Computed properties of TaNi2Pd (Pmmn)

This crystal was modelled from TaPt2Pd (Pmmn) by replacing Pt by Ni.

Structure relaxed by r2SCAN in the program VASP. Relaxed separately: PBEsol (VASP) and the machine-learned potential PET-OMat-S.

Computing times, on virtual CPUs of a shared Intel Xeon server
Method | k-points | One run
r2SCAN (VASP) | 8×6×7 | not given
PBEsol (VASP) | 8×6×7 | not given
PET-OMat-S | n/a | under 1 s on 1 CPU
PBEsol+DMFT (w2dynamics) | 8×8×6 | 17 min on 8 CPUs
One run is the wall time to compute the 8-atom cell from scratch, at fixed geometry with those k-points, plus any analysis of its bands, orbitals and charges, which differs between methods. DMFT's k-points and times are for primitive cells, which can have fewer atoms, and one run covers its bands and all the iterations of its loop.

The properties listed below are for a state with no moment on Ni. Optical values are for the mean permittivity over polarisations, from direct transitions, broadened by 0.1 eV or more, and lack excitons, local fields and phonons. They have a k-mesh of their own (12×10×10), which can leave them a few per cent off. Free electrons have Gaussian fillings of 0.2 eV here, and an assumed damping of 0.1 eV. In tests on known metals, the reflectance of orange or red light was typically 5 points off, but up to 30 in coloured ones such as copper and gold. In tests on known crystals, the index and extinction at 193 nm were typically 0.1 off, and at times 0.6. The density of states is a broadened average over interpolated bands, and can be 20% or more from the value at the Fermi level itself.

{"space_group": "Pmmn (No. 59, origin choice 1)", "abc_angstrom": [4.35, 5.307, 4.56], "angles": [90, 90, 90], "sites": [["Pd", "2b", 0.5, 0, 0.1794], ["Ta", "2a", 0, 0, 0.8263], ["Ni", "4e", 0, 0.249, 0.3353]]}

Property | r2SCAN | PBEsol | PET-OMat-S
Formation energy (eV/atom) | −0.318 | −0.368 | −0.354
Volume per atom (Å³) | 13.16 | 12.96 | 13.42
Reflectance at 589 nm (%) | 54.4 | 55.4 | n/a
Refractive index at 589 nm | 4.39 | 4.47 | n/a
Extinction coefficient at 193 nm | 2.21 | 2.33 | n/a
Bulk modulus (GPa) | n/a | n/a | 220
Density of states at E_F (states/eV per atom) | 0.57 | 0.60 | n/a

It has no band gap in r2SCAN. The force field EAM has no result, as it relaxes the parent to another structure. Dynamical mean-field theory (PBEsol+DMFT in w2dynamics; U = 8.5 eV and J = 0.93 eV on Ni d; U = 5.1 eV and J = 0.7 eV on Pd d) describes the paramagnet at 600 K. Such results depend on U and J. The paramagnet is a Fermi liquid. It has a mass enhancement of 1.2 and no large unscreened d moment.

At 0 K, PET-OMat-S finds no imaginary vibration in a supercell of 64 atoms.